Crystal record: LiAgP2 (C2/m)

This crystal was built from LiAuP2 (C2/m) by replacing Au by Ag.

Method
The geometry is from HSE06 (VASP, 520 eV cutoff) under symmetry constraints. Single-point runs followed with r2SCAN+D3(BJ) (GPAW). Values from r2SCAN (VASP) and the machine-learned potential PET-MAD-S 1.6 follow a separate relaxation.

Computing times, on virtual CPUs of a shared Intel Xeon server
Method | k-points | One run
HSE06 (VASP) | 5×5×3 | not given
r2SCAN (VASP) | 9×9×6 | not given
r2SCAN+D3(BJ) (GPAW) | 9×9×6 | 6.7 min on 2 CPUs
r2SCAN-L (VASP) | 9×9×6 | not given
sX-LDA (VASP) | 5×5×3 | not given
PET-MAD-S 1.6 | n/a | under 1 s on 1 CPU
One run is the wall time to compute the 4-atom cell from scratch, at fixed geometry with those k-points, plus any analysis of its bands, orbitals and charges, which differs between methods. Semilocal runs correct the energies, forces and stresses of HSE06 (VASP) for a coarse k-mesh, and a single run's time leaves them out.

The formation energy's elemental references include orthorhombic P. The HSE06 k-mesh is coarse, which can put its gap about 0.05 eV off.

Properties
Property | Method and value
Band gap (eV) | HSE06 gives 0.62, r2SCAN gives 0.18, r2SCAN+D3(BJ) gives 0.21
Formation energy (eV/atom) | HSE06 gives −0.262, r2SCAN gives −0.268, PET-MAD-S 1.6 gives −0.262
Volume per atom (Å³) | HSE06 gives 19.37, r2SCAN gives 19.01, PET-MAD-S 1.6 gives 19.23
Bulk modulus (GPa) | PET-MAD-S 1.6 gives 38
Shear modulus (GPa) | PET-MAD-S 1.6 gives 22
Debye temperature from elasticity (K) | PET-MAD-S 1.6 gives 298
Highest TO phonon at Γ (cm⁻¹) | PET-MAD-S 1.6 gives 485

Stability
At 0 K, PBEsol in the program VASP finds no imaginary vibration at the zone centre.

Structure
data_LiAgP2
_symmetry_space_group_name_H-M 'C2/m'
_symmetry_Int_Tables_number 12
_cell_length_a 8.947
_cell_length_b 3.238
_cell_length_c 5.819
_cell_angle_alpha 90
_cell_angle_beta 113.22
_cell_angle_gamma 90
loop_
_atom_site_label
_atom_site_fract_x
_atom_site_fract_y
_atom_site_fract_z
Li1 0 0 0
P1 0.748 0 0.1279
Ag1 0 0 0.5